Relaxed structures: BaSiN2

In BaSiN2, every Ba atom was replaced by Ca or Sr. Each began in the structure of BaSiN2, and the atoms and the lattice relaxed within its symmetry.

BaSiN2 (Cmce), relaxed in HSE06 (our DFT code):
{"group": "Cmce", "cell": {"a": 5.6, "b": 11.432, "c": 7.57}, "sites": [["Ba", "8f", 0, 0.1636, 0.9367], ["N", "8e", 0.25, 0.0962, 0.25], ["N", "8f", 0, 0.101, 0.5804], ["Si", "8f", 0, 0.049, 0.3599]]}

BaSiN2 (Cmce), relaxed in PBEsol (our DFT code):
{"group": "Cmce", "cell": {"a": 5.596, "b": 11.317, "c": 7.543}, "sites": [["Ba", "8f", 0, 0.165, 0.9358], ["N", "8e", 0.25, 0.1, 0.25], ["N", "8f", 0, 0.1023, 0.5825], ["Si", "8f", 0, 0.0501, 0.3595]]}

BaSiN2 (Cmce), relaxed in r2SCAN (our DFT code):
{"group": "Cmce", "cell": {"a": 5.612, "b": 11.443, "c": 7.594}, "sites": [["Ba", "8f", 0, 0.1639, 0.9361], ["N", "8e", 0.25, 0.0956, 0.25], ["N", "8f", 0, 0.1012, 0.5799], ["Si", "8f", 0, 0.0487, 0.3598]]}

BaSiN2 (Cmce), relaxed in MS-PBEl (VASP):
{"group": "Cmce", "cell": {"a": 5.628, "b": 11.547, "c": 7.615}, "sites": [["Ba", "8f", 0, 0.163, 0.9372], ["N", "8e", 0.25, 0.096, 0.25], ["N", "8f", 0, 0.1009, 0.5805], ["Si", "8f", 0, 0.0487, 0.3599]]}

CaSiN2 (Cmce), unstable to distortion according to a learned potential, relaxed in HSE06 (our DFT code):
{"group": "Cmce", "cell": {"a": 5.399, "b": 10.954, "c": 6.793}, "sites": [["Ca", "8f", 0, 0.176, 0.9284], ["N", "8e", 0.25, 0.1301, 0.25], ["N", "8f", 0, 0.0972, 0.6097], ["Si", "8f", 0, 0.0616, 0.3578]]}

CaSiN2 (Cmce), unstable to distortion according to a learned potential, relaxed in PBEsol (our DFT code):
{"group": "Cmce", "cell": {"a": 5.396, "b": 10.896, "c": 6.773}, "sites": [["Ca", "8f", 0, 0.177, 0.9287], ["N", "8e", 0.25, 0.133, 0.25], ["N", "8f", 0, 0.0984, 0.611], ["Si", "8f", 0, 0.062, 0.3571]]}

CaSiN2 (Cmce), unstable to distortion according to a learned potential, relaxed in r2SCAN (our DFT code):
{"group": "Cmce", "cell": {"a": 5.403, "b": 10.911, "c": 6.81}, "sites": [["Ca", "8f", 0, 0.1761, 0.929], ["N", "8e", 0.25, 0.1297, 0.25], ["N", "8f", 0, 0.0984, 0.6089], ["Si", "8f", 0, 0.0612, 0.3575]]}

CaSiN2 (Cmce), unstable to distortion according to a learned potential, relaxed in MS-PBEl (VASP):
{"group": "Cmce", "cell": {"a": 5.435, "b": 11.005, "c": 6.895}, "sites": [["Ca", "8f", 0, 0.1744, 0.9301], ["N", "8e", 0.25, 0.1279, 0.25], ["N", "8f", 0, 0.0987, 0.6071], ["Si", "8f", 0, 0.0604, 0.3578]]}

SrSiN2 (Cmce), relaxed in HSE06 (our DFT code):
{"group": "Cmce", "cell": {"a": 5.488, "b": 11.069, "c": 7.209}, "sites": [["N", "8e", 0.25, 0.1137, 0.25], ["N", "8f", 0, 0.1012, 0.5938], ["Si", "8f", 0, 0.0553, 0.3589], ["Sr", "8f", 0, 0.1695, 0.9323]]}

SrSiN2 (Cmce), relaxed in r2SCAN (our DFT code):
{"group": "Cmce", "cell": {"a": 5.497, "b": 11.044, "c": 7.234}, "sites": [["N", "8e", 0.25, 0.113, 0.25], ["N", "8f", 0, 0.102, 0.5929], ["Si", "8f", 0, 0.0549, 0.3588], ["Sr", "8f", 0, 0.1694, 0.9323]]}

SrSiN2 (Cmce), relaxed in MS-PBEl (VASP):
{"group": "Cmce", "cell": {"a": 5.529, "b": 11.167, "c": 7.286}, "sites": [["N", "8e", 0.25, 0.112, 0.25], ["N", "8f", 0, 0.1017, 0.5924], ["Si", "8f", 0, 0.0545, 0.359], ["Sr", "8f", 0, 0.1682, 0.9325]]}

SrSiN2 (Cmce), held on the lattice of BaSiN2, relaxed in HSE06 (our DFT code):
{"group": "Cmce", "cell": {"a": 5.6, "b": 11.434, "c": 7.57}, "sites": [["N", "8e", 0.25, 0.1003, 0.25], ["N", "8f", 0, 0.1015, 0.5835], ["Si", "8f", 0, 0.051, 0.36], ["Sr", "8f", 0, 0.1629, 0.9371]]}

SrSiN2 (Cmce), held on the lattice of BaSiN2, relaxed in PBEsol (our DFT code):
{"group": "Cmce", "cell": {"a": 5.596, "b": 11.317, "c": 7.543}, "sites": [["N", "8e", 0.25, 0.1047, 0.25], ["N", "8f", 0, 0.1027, 0.5857], ["Si", "8f", 0, 0.0522, 0.3597], ["Sr", "8f", 0, 0.1654, 0.9343]]}

SrSiN2 (Cmce), held on the lattice of BaSiN2, relaxed in r2SCAN (our DFT code):
{"group": "Cmce", "cell": {"a": 5.612, "b": 11.445, "c": 7.594}, "sites": [["N", "8e", 0.25, 0.0998, 0.25], ["N", "8f", 0, 0.1019, 0.5829], ["Si", "8f", 0, 0.0507, 0.3599], ["Sr", "8f", 0, 0.1631, 0.9367]]}

SrSiN2 (Cmce), held on the lattice of BaSiN2, relaxed in MS-PBEl (VASP):
{"group": "Cmce", "cell": {"a": 5.629, "b": 11.547, "c": 7.615}, "sites": [["N", "8e", 0.25, 0.1, 0.25], ["N", "8f", 0, 0.1015, 0.5833], ["Si", "8f", 0, 0.0506, 0.3601], ["Sr", "8f", 0, 0.1618, 0.9371]]}
